Monoclinic ZnTiMoO6 from first principles

ZnTiMoO6 was built from ZnTiWO6 (Cm; itself made from CaV2O6 by substitution) by replacing W by Mo.

LDA: plane-wave DFT (VASP), gave the structure
MACE-MPA-0: machine-learned potential, relaxed for itself
r2SCAN: meta-GGA DFT (VASP), at the LDA geometry

Computing times, on virtual CPUs of a shared server
Method | k-points | One run
LDA (VASP) | 7×7×4 | 3.2 min on 1 CPU
r2SCAN (VASP) | 7×7×4 | 4.2 min on 6 CPUs
MACE-MPA-0 | n/a | under 1 s on 1 CPU
One run is the wall time to compute the 9-atom cell from scratch, at fixed geometry with those k-points, plus any analysis of its bands, orbitals and charges, which differs between methods.

Property | Method and value
Band gap (eV) | LDA gives 2.08, r2SCAN gives 2.34
Formation energy (eV/atom) | LDA gives −2.508
Volume per atom (Å³) | LDA gives 11.24, MACE-MPA-0 gives 12.37
Bulk modulus (GPa) | MACE-MPA-0 gives 87
Harmonic-mean hole mass (m_e) | LDA gives 2.06

In LDA the gap is direct; the valence edge is mainly O p and Zn d; the conduction edge is mainly Mo d and O p.

At 0 K, MACE-MPA-0 finds no imaginary vibration in a supercell of 72 atoms.

{"space_group": "Cm (No. 8)", "abc_angstrom": [9.482, 3.67, 6.357], "angles": [90, 113.86, 90], "sites": [["O", "2a", 0.2999, 0, 0.4315], ["O", "2a", 0.6874, 0, 0.5669], ["O", "2a", 0.6495, 0, 0.0899], ["O", "2a", 0.9872, 0, 0.2926], ["O", "2a", 0.3311, 0, 0.8956], ["O", "2a", 0.0145, 0, 0.7099], ["Ti", "2a", 0.8158, 0, 0.35], ["Zn", "2a", 0.0376, 0, 0.0315], ["Mo", "2a", 0.177, 0, 0.6322]]}

Ti has 6 O at 1.76 to 2.30 Å; Zn has 4 O at 1.90 to 2.08 Å; Mo has 6 O at 1.72 to 2.18 Å.